Orthorhombic IrRuNiAl3 from first principles

IrRuNiAl3 was built from Ru2CoAl3 (Pmmm; itself made from RuAl by substitution) by replacing Co by Ni, then replacing 50% of the Ru by Ir in an ordered pattern.

We optimised the atoms and lattice with plane-wave PBE in our DFT code, keeping the symmetry. For comparison we relaxed it with the machine-learned potential PET-OMat-S and AM05 (VASP).

Computing times, on virtual CPUs of a shared Intel Xeon (Granite Rapids) server
Method | k-points | One run
PBE (our DFT code) | 10×7×3 | 82 s on 1 CPU
AM05 (VASP) | 10×7×3 | not given
r2SCAN (VASP) | 10×7×3 | not given
PET-OMat-S | n/a | 1.4 s on 1 CPU
One run is the wall time to compute the 12-atom cell from scratch, at fixed geometry with those k-points, plus any analysis of its bands, orbitals and charges, which differs between methods.

The density of states is a broadened average over interpolated bands, and can be 20% or more from the value at the Fermi level itself. The properties listed below are for a state with no moment on Ni.

The crystal is orthorhombic (Pmmm). Its primitive cell in POSCAR format:
IrRuNiAl3
1.0
3.008 0 0
0 0 -4.1856
0 12.551 0
Al Ni Ir Ru
6 2 2 2
Direct
0 0 0.6688
0 0.5 0.5
0 0 0.3312
0 0.5 0.1697
0 0 0
0 0.5 0.8303
0.5 0.5 0.6627
0.5 0.5 0.3373
0.5 0 0.5
0.5 0.5 0
0.5 0 0.1717
0.5 0 0.8283

Property | PBE | PET-OMat-S | AM05
Formation energy (eV/atom) | −0.778 | −0.788 | −0.779
Volume per atom (Å³) | 13.17 | 13.13 | 12.77
Bulk modulus (GPa) | 196 | 192 | n/a
Density of states within 0.4 eV of E_F (states/eV per atom) | 0.34 | n/a | 0.33
Shear modulus (GPa) | 96 | 102 | n/a

It has no band gap in PBE.

At 0 K, PBE finds no imaginary vibration at the zone centre.